Relaxed structures: Sn5S7Se3

In a sheet of Sn5S7Se3, a fraction x of the Sn atoms was replaced by Ge. Every composition used one cell of 15 atoms with 5 of these sites, and the atoms and the in-plane lattice relaxed.

A sheet of Sn5S7Se3, relaxed in PBEsol (VASP):
15
Lattice="3.6948 0 0 -1.8474 15.9675 0 0 0 16.2907" pbc="T T F"
Se 1.847 7.429 6.464
Se 1.847 13.866 6.573
S 1.847 1.091 6.744
S 0 4.215 6.692
S 0 10.665 6.658
Sn 0 6.367 8.099
Sn 1.847 9.573 8.089
Sn 0 0.045 8.209
Sn 1.847 3.209 8.181
Sn 0 12.742 8.171
S 0 8.497 9.545
S 1.847 5.358 9.589
S 1.847 11.645 9.605
S 0 2.178 9.659
Se 0 14.893 9.815

A sheet of Sn3Ge2S7Se3, relaxed in PBEsol (VASP):
15
Lattice="3.5984 0 0 -1.7992 15.583 0 0 0 16.2961" pbc="T T F"
Se 1.799 7.38 6.537
Se 1.799 13.612 6.599
S 0 4.131 6.678
S 0 10.332 6.731
S 1.799 0.952 6.794
Ge 1.799 9.372 8.116
Ge 0 0.026 8.191
Sn 1.799 3.091 8.165
Sn 0 6.259 8.15
Sn 0 12.43 8.172
S 0 8.417 9.512
S 0 1.983 9.612
S 1.799 5.21 9.639
S 1.799 11.271 9.585
Se 0 14.614 9.736

A sheet of Sn2Ge3S7Se3, relaxed in PBEsol (VASP):
15
Lattice="3.5525 0 0 -1.7763 15.3782 0 0 0 16.2549" pbc="T T F"
Se 1.776 7.083 6.523
S 0 4.149 6.694
S 0 10.407 6.681
Se 1.776 13.355 6.668
S 1.776 0.932 6.768
Ge 0 6.13 8.088
Sn 1.776 9.245 8.098
Ge 0 0.002 8.176
Sn 1.776 3.064 8.159
Ge 0 12.311 8.165
S 1.776 5.235 9.512
S 0 8.09 9.522
S 0 1.958 9.618
S 1.776 11.343 9.554
Se 0 14.344 9.683

A sheet of SnGe4S7Se3, relaxed in PBEsol (VASP):
15
Lattice="3.5034 0 0 -1.7517 15.1447 0 0 0 16.2138" pbc="T T F"
Se 1.752 7.099 6.554
Se 1.752 13.097 6.614
S 1.752 0.92 6.746
S 0 4.138 6.687
S 0 10.118 6.708
Ge 0 6.118 8.101
Ge 1.752 9.111 8.071
Ge 0 12.043 8.108
Ge 1.752 15.117 8.143
Sn 1.752 3.048 8.161
S 0 8.108 9.437
S 1.752 5.218 9.529
S 1.752 11.034 9.474
S 0 1.922 9.614
Se 0 14.067 9.654

A sheet of Ge5S7Se3, relaxed in PBEsol (VASP):
15
Lattice="3.4538 0 0 -1.7269 14.9011 0 0 0 16.1726" pbc="T T F"
Se 1.727 6.927 6.502
Se 1.727 12.938 6.609
S 0 3.938 6.718
S 0 9.957 6.688
S 1.727 1.031 6.771
Ge 0 5.935 8.048
Ge 1.727 8.934 8.042
Ge 1.727 2.999 8.123
Ge 0 11.877 8.113
Ge 0 0.058 8.154
S 0 7.921 9.41
S 0 2.037 9.521
S 1.727 4.995 9.453
S 1.727 10.855 9.47
Se 0 13.904 9.669
